Relaxed structures: Ba2ZrTiO6

Biaxial strain was applied to Ba2ZrTiO6 in the (001) plane. Positive strain is tensile. The atoms and the rest of the lattice relaxed, so that the only stress is the imposed one.

Ba2ZrTiO6 (P4/mmm), -1.5% biaxial strain in the (001) plane, relaxed in PBE (VASP):
{"group": "P4/mmm", "cell": {"a": 4.091, "c": 8.314}, "sites": [["Ba", "2h", 0.5, 0.5, 0.2605], ["O", "2e", 0, 0.5, 0.5], ["O", "2f", 0, 0.5, 0], ["O", "2g", 0, 0, 0.2617], ["Ti", "1b", 0, 0, 0.5], ["Zr", "1a", 0, 0, 0]]}

Ba2ZrTiO6 (P4/mmm), -3% biaxial strain in the (001) plane, relaxed in PBE (VASP):
{"group": "P4/mmm", "cell": {"a": 4.028, "c": 8.403}, "sites": [["Ba", "2h", 0.5, 0.5, 0.2604], ["O", "2e", 0, 0.5, 0.5], ["O", "2f", 0, 0.5, 0], ["O", "2g", 0, 0, 0.2616], ["Ti", "1b", 0, 0, 0.5], ["Zr", "1a", 0, 0, 0]]}

Ba2ZrTiO6 (P4/mmm), -4.5% biaxial strain in the (001) plane, relaxed in PBE (VASP):
{"group": "P4/mmm", "cell": {"a": 3.966, "c": 8.499}, "sites": [["Ba", "2h", 0.5, 0.5, 0.2602], ["O", "2e", 0, 0.5, 0.5], ["O", "2f", 0, 0.5, 0], ["O", "2g", 0, 0, 0.2616], ["Ti", "1b", 0, 0, 0.5], ["Zr", "1a", 0, 0, 0]]}

Ba2ZrTiO6 (P4/mmm), -4.5% biaxial strain in the (001) plane, other dimensions held, relaxed in PBE (VASP):
{"group": "P4/mmm", "cell": {"a": 3.966, "c": 8.235}, "sites": [["Ba", "2h", 0.5, 0.5, 0.2593], ["O", "2e", 0, 0.5, 0.5], ["O", "2f", 0, 0.5, 0], ["O", "2g", 0, 0, 0.2611], ["Ti", "1b", 0, 0, 0.5], ["Zr", "1a", 0, 0, 0]]}
